Relaxed structures: NbCo2Al

The amount of Cu in NbCo2Al was varied, by putting it in place of one Co atom in cells of 32, 16 and 8 atoms. In each cell the atoms and the lattice relaxed.

Cu substituting for Co in NbCo2Al (Fm-3m), 6.25% Cu, spin-polarized, relaxed in r2SCAN:
{"group": "F-43m", "cell": {"a": 11.901}, "sites": [["Al", "16e", 0.1242, 0.1242, 0.3758], ["Al", "16e", 0.1259, 0.1259, 0.8741], ["Co", "4b", 0, 0, 0.5], ["Co", "4c", 0.25, 0.25, 0.25], ["Co", "4d", 0.25, 0.25, 0.75], ["Co", "24f", 0, 0, 0.2494], ["Co", "24g", 0.0004, 0.25, 0.75], ["Cu", "4a", 0, 0, 0], ["Nb", "16e", 0.1249, 0.1249, 0.6249], ["Nb", "16e", 0.1268, 0.1268, 0.1268]]}

Cu substituting for Co in NbCo2Al (Fm-3m), 6.25% Cu, spin-polarized, relaxed in PBEsol:
{"group": "F-43m", "cell": {"a": 11.805}, "sites": [["Al", "16e", 0.1245, 0.1245, 0.3755], ["Al", "16e", 0.1252, 0.1252, 0.8748], ["Co", "4b", 0, 0, 0.5], ["Co", "4c", 0.25, 0.25, 0.25], ["Co", "4d", 0.25, 0.25, 0.75], ["Co", "24f", 0, 0, 0.2507], ["Co", "24g", 0.0002, 0.25, 0.75], ["Cu", "4a", 0, 0, 0], ["Nb", "16e", 0.1248, 0.1248, 0.6248], ["Nb", "16e", 0.1261, 0.1261, 0.1261]]}

Cu substituting for Co in NbCo2Al (Fm-3m), 6.25% Cu, spin-polarized, relaxed in r2SCAN+rVV10:
{"group": "F-43m", "cell": {"a": 11.872}, "sites": [["Al", "16e", 0.1242, 0.1242, 0.3758], ["Al", "16e", 0.1258, 0.1258, 0.8742], ["Co", "4b", 0, 0, 0.5], ["Co", "4c", 0.25, 0.25, 0.25], ["Co", "4d", 0.25, 0.25, 0.75], ["Co", "24f", 0, 0, 0.2495], ["Co", "24g", 0.0004, 0.25, 0.75], ["Cu", "4a", 0, 0, 0], ["Nb", "16e", 0.1249, 0.1249, 0.6249], ["Nb", "16e", 0.1267, 0.1267, 0.1267]]}

Cu substituting for Co in NbCo2Al (Fm-3m), 12.5% Cu, spin-polarized, relaxed in r2SCAN:
{"group": "P-43m", "cell": {"a": 5.957}, "sites": [["Al", "4e", 0.2498, 0.2498, 0.7502], ["Co", "1a", 0, 0, 0], ["Co", "3c", 0, 0.5, 0.5], ["Co", "3d", 0, 0, 0.5], ["Cu", "1b", 0.5, 0.5, 0.5], ["Nb", "4e", 0.2476, 0.2476, 0.2476]]}

Cu substituting for Co in NbCo2Al (Fm-3m), 12.5% Cu, spin-polarized, relaxed in PBEsol:
{"group": "P-43m", "cell": {"a": 5.912}, "sites": [["Al", "4e", 0.2505, 0.2505, 0.7495], ["Co", "1a", 0, 0, 0], ["Co", "3c", 0, 0.5, 0.5], ["Co", "3d", 0, 0, 0.5], ["Cu", "1b", 0.5, 0.5, 0.5], ["Nb", "4e", 0.2477, 0.2477, 0.2477]]}

Cu substituting for Co in NbCo2Al (Fm-3m), 12.5% Cu, spin-polarized, relaxed in r2SCAN+rVV10:
{"group": "P-43m", "cell": {"a": 5.942}, "sites": [["Al", "4e", 0.2498, 0.2498, 0.7502], ["Co", "1a", 0, 0, 0], ["Co", "3c", 0, 0.5, 0.5], ["Co", "3d", 0, 0, 0.5], ["Cu", "1b", 0.5, 0.5, 0.5], ["Nb", "4e", 0.2476, 0.2476, 0.2476]]}

Cu substituting for Co in NbCo2Al (Fm-3m), 12.5% Cu, spin-polarized, relaxed in HSE06:
{"group": "P-43m", "cell": {"a": 5.995}, "sites": [["Al", "4e", 0.25, 0.25, 0.75], ["Co", "1a", 0, 0, 0], ["Co", "3c", 0, 0.5, 0.5], ["Co", "3d", 0, 0, 0.5], ["Cu", "1b", 0.5, 0.5, 0.5], ["Nb", "4e", 0.2452, 0.2452, 0.2452]]}

Cu substituting for Co in NbCo2Al (Fm-3m), 25% Cu, spin-polarized, relaxed in r2SCAN:
8
Lattice="0 2.9772 -2.9772 0 2.9772 2.9772 5.9981 0 0" pbc="T T T"
Co 1.5 1.489 -1.489
Co 4.499 1.489 -1.489
Al 2.998 0 0
Nb 5.97 0 0
Al 0.001 2.977 0
Nb 3.027 2.977 0
Cu 1.5 1.489 1.489
Co 4.499 1.489 1.489

Cu substituting for Co in NbCo2Al (Fm-3m), 25% Cu, spin-polarized, relaxed in PBEsol:
8
Lattice="0 2.9597 -2.9597 0 2.9597 2.9597 5.9377 0 0" pbc="T T T"
Co 1.484 1.48 -1.48
Co 4.453 1.48 -1.48
Al 2.962 0 0
Nb 5.909 0 0
Al 0.006 2.96 0
Nb 2.998 2.96 0
Cu 1.484 1.48 1.48
Co 4.453 1.48 1.48

Cu substituting for Co in NbCo2Al (Fm-3m), 25% Cu, spin-polarized, relaxed in r2SCAN+rVV10:
8
Lattice="0 2.9701 -2.9701 0 2.9701 2.9701 5.9811 0 0" pbc="T T T"
Co 1.495 1.485 -1.485
Co 4.486 1.485 -1.485
Al 2.99 0 0
Nb 5.954 0 0
Al 0.001 2.97 0
Nb 3.018 2.97 0
Cu 1.495 1.485 1.485
Co 4.486 1.485 1.485

Cu substituting for Co in NbCo2Al (Fm-3m), 25% Cu, spin-polarized, relaxed in HSE06 (doubtful):
8
Lattice="0 3.0036 -3.0036 0 3.0036 3.0036 6.0414 0 0" pbc="T T T"
Co 1.51 1.502 -1.502
Co 4.531 1.502 -1.502
Al 3.02 0 0
Nb 5.992 0 0
Al 0.001 3.004 0
Nb 3.07 3.004 0
Cu 1.51 1.502 1.502
Co 4.531 1.502 1.502
